CsIF6 (R-3)

The starting structure is a calculated one from the Alexandria database (agm002148405).

How was it computed?
We optimised the atoms and lattice with plane-wave HSE06 in VASP, keeping the symmetry. For comparison we relaxed it with r2SCAN (VASP) and the machine-learned potential PET-MAD-S 1.6.

Computing times, on virtual CPUs of a shared Intel Xeon server
Method | k-points | One run
HSE06 (VASP) | 3×3×3 | not given
r2SCAN (VASP) | 5×5×5 | not given
rSCAN (GPAW) | 5×5×5 | 3.1 min on 2 CPUs
MS1 (VASP) | 5×5×5 | not given
DD-r2SCANH (VASP) | 3×3×3 | not given
HSE06+BSE (VASP) | 5×5×5 | not given
PET-MAD-S 1.6 | n/a | under 1 s on 1 CPU
One run is the wall time to compute the 8-atom cell from scratch, at fixed geometry with those k-points, plus any analysis of its bands, orbitals and charges, which differs between methods. One run of DD-r2SCANH (VASP) leaves out the run for its permittivity. Semilocal runs correct the energies, forces and stresses of HSE06 (VASP) for a coarse k-mesh, and a single run's time leaves them out. The time of a method with +BSE in its name includes its semilocal bands and screening, but not the run whose gap it borrows.

Spin-orbit coupling is left out of the properties listed below, though the crystal holds I. The formation energy's elemental references include the I2 molecule. Optical values are for the mean permittivity over polarisations, from direct transitions, broadened by 0.1 eV or more, and lack excitons, local fields and phonons. They have a k-mesh of their own (10×10×10), which can leave them a few per cent off. For HSE06 they come from its own bands, often on a coarser mesh. The onset of absorption is not the band gap. In tests on known crystals, it was typically 23% too low in PBEsol and 8% too low in r2SCAN, but 9% too high with the hybrid HSE06. The HSE06 k-mesh is coarse, which can put its gap about 0.1 eV off.

Where are the atoms?
The crystal is trigonal (R-3). Its primitive cell in JSON:
{"lattice_angstrom": [[4.0798, 2.3555, 2.815], [-4.0798, 2.3555, 2.815], [0.0, -4.711, 2.815]], "species": ["F", "F", "F", "F", "F", "F", "I", "Cs"], "fractional": [[0.7068, 0.7914, 0.4189], [0.2932, 0.2086, 0.5811], [0.4189, 0.7068, 0.7914], [0.5811, 0.2932, 0.2086], [0.7914, 0.4189, 0.7068], [0.2086, 0.5811, 0.2932], [0.5, 0.5, 0.5], [0.0, 0.0, 0.0]]}

What is known of its stability?
At 0 K, PET-MAD-S 1.6 finds it unstable, with imaginary vibration at the zone centre (down to 26i cm⁻¹).

What does the calculation predict?
Method | Band gap (eV) | Formation energy (eV/atom) | Volume per atom (Å³) | Onset of strong absorption (10 per μm), in eV
HSE06 | 5.43 | −1.962 | 20.29 | 5.40
r2SCAN | 4.42 | −2.105 | 18.55 | 4.40
PET-MAD-S 1.6 | n/a | −2.078 | 18.78 | n/a

In HSE06 the valence edge is mainly F p and I s. The hybrid DD-r2SCANH in the program VASP disagrees on the band gap, giving 7.87 eV. LDA in the program Quantum ESPRESSO disagrees on the volume per atom, giving 16.77 Å³. Excitons were added by the Bethe-Salpeter equation (HSE06+BSE, in VASP), on r2SCAN bands moved rigidly to the gap of HSE06. In tests, such excitons' binding energies lay 10 to 90% above those of published calculations. The ions are held still. In a polar crystal their screening weakens the real binding, at times severalfold if it is well under 1 eV. The equation's k-mesh and limited bands can put its refractive index 5% off, or 10% near the absorption edge. HSE06's gap is often 1 to 3 eV too narrow in a wide-gap crystal, and about 1 eV in a thin film, which puts the excitons too low by as much, and an index up to 15% too high. In HSE06+BSE, the lowest direct exciton's binding energy is 2.50 eV, the lowest bright exciton's energy is 2.93 eV, the onset of strong absorption is 2.82 eV and the mean refractive index at 589 nm is 1.70. The binding energy counts from the smallest direct gap, and that exciton is bright.